Relaxed structures: GaAlN2

In GaAlN2, a fraction x of the Ga atoms was replaced by In. Every composition used one cell of 8 atoms with 2 of these sites, and the atoms and the lattice relaxed.

InGaAl2N4 (Pm), relaxed in PBEsol (VASP):
{"group": "Pm", "cell": {"a": 5.223, "b": 3.219, "c": 5.633, "beta": 90.21}, "sites": [["Al", "1a", 0.9981, 0, 0.9235], ["Al", "1b", 0.4954, 0.5, 0.0821], ["Ga", "1b", 0.0006, 0.5, 0.4076], ["In", "1a", 0.4986, 0, 0.5893], ["N", "1a", 0.3641, 0, 0.9454], ["N", "1a", 0.9101, 0, 0.5916], ["N", "1b", 0.3675, 0.5, 0.387], ["N", "1b", 0.8656, 0.5, 0.0735]]}

InGaAl2N4 (Pm), relaxed in LDA (GPAW):
{"group": "Pm", "cell": {"a": 5.192, "b": 3.203, "c": 5.605, "beta": 90.2}, "sites": [["Al", "1a", 0.9981, 0, 0.9233], ["Al", "1b", 0.4954, 0.5, 0.0816], ["Ga", "1b", 0.9996, 0.5, 0.4072], ["In", "1a", 0.498, 0, 0.59], ["N", "1a", 0.3642, 0, 0.9446], ["N", "1a", 0.9072, 0, 0.5938], ["N", "1b", 0.3721, 0.5, 0.3882], ["N", "1b", 0.8654, 0.5, 0.0713]]}
